Relaxed structures: In2SeS

One point defect at a time was put into In2SeS: In vacancy (next to 1 In and 3 S); S interstitial. The perfect cell has 32 atoms. Its lattice was held, and the atoms relaxed.

A neutral In vacancy (next to 1 In and 3 S) in In2SeS (P-6m2), 32-atom cell, spin-polarized, relaxed in PBE+D3(BJ) (VASP):
{"group": "P3m1", "cell": {"a": 7.91, "c": 16.483}, "sites": [["In", "1a", 0, 0, 0.341], ["In", "1b", "1/3", "2/3", 0.0823], ["In", "1b", "1/3", "2/3", 0.9129], ["In", "3d", 0.0124, 0.5062, 0.4306], ["In", "3d", 0.3307, 0.1653, 0.9134], ["In", "3d", 0.3417, 0.1708, 0.0836], ["In", "3d", 0.5076, 0.0151, 0.6035], ["S", "1b", "1/3", "2/3", 0.3497], ["S", "1b", "1/3", "2/3", 0.6573], ["S", "3d", 0.3054, 0.1527, 0.6461], ["S", "3d", 0.3568, 0.1784, 0.3489], ["Se", "1a", 0, 0, 0.1625], ["Se", "1a", 0, 0, 0.8318], ["Se", "3d", 0.0025, 0.5012, 0.1658], ["Se", "3d", 0.5008, 0.0016, 0.8341]]}

A neutral S interstitial in In2SeS (P-6m2), 32-atom cell, relaxed in PBE+D3(BJ) (VASP):
33
Lattice="7.9095 0 0 -3.9548 6.8499 0 0 0 16.4833" pbc="T T T"
In 1.987 3.45 1.542
In 0.026 6.846 1.542
In 3.953 6.849 1.533
In -1.956 3.437 1.579
Se 3.959 2.286 2.847
Se 0.024 2.28 2.865
Se -1.968 5.73 2.865
Se 1.989 5.715 2.881
S 3.823 6.774 5.564
S 3.936 0.018 5.684
S 1.984 3.4 5.684
S 5.793 3.344 5.829
In -0.015 2.201 6.671
In -2.056 5.736 6.671
In 1.903 5.665 6.841
In 3.811 2.2 7.061
In 0.124 2.079 9.424
In -2.092 5.918 9.424
In 1.846 5.632 9.64
In 3.69 2.131 9.911
S -1.903 3.468 9.93
S 1.703 3.401 10.845
S -0.158 6.624 10.845
S 3.841 6.784 10.777
Se 5.09 2.939 12.042
Se 0.022 2.299 13.907
Se -1.953 5.719 13.907
Se 2.021 5.734 13.864
S 3.97 2.292 14.283
In 0.032 0.018 15.238
In -1.905 3.467 15.298
In 1.944 3.486 15.255
In 0.036 6.79 15.255
